Relaxed structures: VIr

Superlattices of VIr and VRh were built with (001) interfaces. Each has n planes of Ir and then n of Rh, and n was varied. Each stands free: its atoms and lattice relaxed, so the two kinds of layer share one in-plane lattice. The two pure crystals are given unstrained, in the same structure.

VIr (Cmmm), relaxed in r2SCAN+SOC:
{"group": "Cmmm", "cell": {"a": 5.742, "b": 6.727, "c": 2.81}, "sites": [["Ir", "4j", 0, 0.2836, 0.5], ["V", "4g", 0.2029, 0, 0]]}

V2IrRh (Cmmm), 1 + 1 superlattice, relaxed in PBEsol:
{"group": "Cmmm", "cell": {"a": 5.766, "b": 6.644, "c": 5.539}, "sites": [["Ir", "4i", 0, 0.2843, 0], ["Rh", "4j", 0, 0.2865, 0.5], ["V", "8o", 0.2038, 0, 0.2497]]}

V2IrRh (Cmmm), 1 + 1 superlattice, relaxed in r2SCAN+SOC:
{"group": "Cmmm", "cell": {"a": 5.733, "b": 6.712, "c": 5.604}, "sites": [["Ir", "4j", 0, 0.2828, 0.5], ["Rh", "4i", 0, 0.2848, 0], ["V", "8o", 0.2031, 0, 0.2505]]}

V2IrRh (Cmmm), 1 + 1 superlattice, relaxed in HSE06:
{"group": "Cmmm", "cell": {"a": 5.662, "b": 6.683, "c": 5.635}, "sites": [["Ir", "4j", 0, 0.2816, 0.5], ["Rh", "4i", 0, 0.2837, 0], ["V", "8o", 0.201, 0, 0.25]]}

V2IrRh (Cmmm), 2 + 2 superlattice, relaxed in r2SCAN:
{"group": "Cmmm", "cell": {"a": 5.737, "b": 6.708, "c": 11.208}, "sites": [["Ir", "8n", 0, 0.2829, 0.3739], ["Rh", "8n", 0, 0.2843, 0.1238], ["V", "4g", 0.2033, 0, 0], ["V", "4h", 0.2027, 0, 0.5], ["V", "8o", 0.203, 0, 0.2502]]}

V2IrRh (Cmmm), 2 + 2 superlattice, relaxed in PBEsol:
{"group": "Cmmm", "cell": {"a": 5.767, "b": 6.648, "c": 11.07}, "sites": [["Ir", "8n", 0, 0.2845, 0.3738], ["Rh", "8n", 0, 0.2862, 0.1238], ["V", "4g", 0.2041, 0, 0], ["V", "4h", 0.2034, 0, 0.5], ["V", "8o", 0.2037, 0, 0.25]]}

V2IrRh (Cmmm), 2 + 2 superlattice, relaxed in r2SCAN+SOC:
{"group": "Cmmm", "cell": {"a": 5.734, "b": 6.71, "c": 11.21}, "sites": [["Ir", "8n", 0, 0.2831, 0.1261], ["Rh", "8n", 0, 0.2842, 0.3762], ["V", "4g", 0.2029, 0, 0], ["V", "4h", 0.2033, 0, 0.5], ["V", "8o", 0.2031, 0, 0.2497]]}

V2IrRh (Cmmm), 2 + 2 superlattice, relaxed in HSE06:
{"group": "Cmmm", "cell": {"a": 5.661, "b": 6.682, "c": 11.274}, "sites": [["Ir", "8n", 0, 0.282, 0.3739], ["Rh", "8n", 0, 0.2831, 0.1238], ["V", "4g", 0.2011, 0, 0], ["V", "4h", 0.2009, 0, 0.5], ["V", "8o", 0.2011, 0, 0.2499]]}

VRh (Cmmm), relaxed in r2SCAN:
{"group": "Cmmm", "cell": {"a": 5.73, "b": 6.693, "c": 2.791}, "sites": [["Rh", "4j", 0, 0.284, 0.5], ["V", "4g", 0.2034, 0, 0]]}

VRh (Cmmm), relaxed in r2SCAN+SOC:
{"group": "Cmmm", "cell": {"a": 5.727, "b": 6.694, "c": 2.793}, "sites": [["Rh", "4j", 0, 0.2839, 0.5], ["V", "4g", 0.2034, 0, 0]]}

VRh (Cmmm), relaxed in HSE06:
{"group": "Cmmm", "cell": {"a": 5.641, "b": 6.668, "c": 2.812}, "sites": [["Rh", "4j", 0, 0.2822, 0.5], ["V", "4g", 0.2017, 0, 0]]}
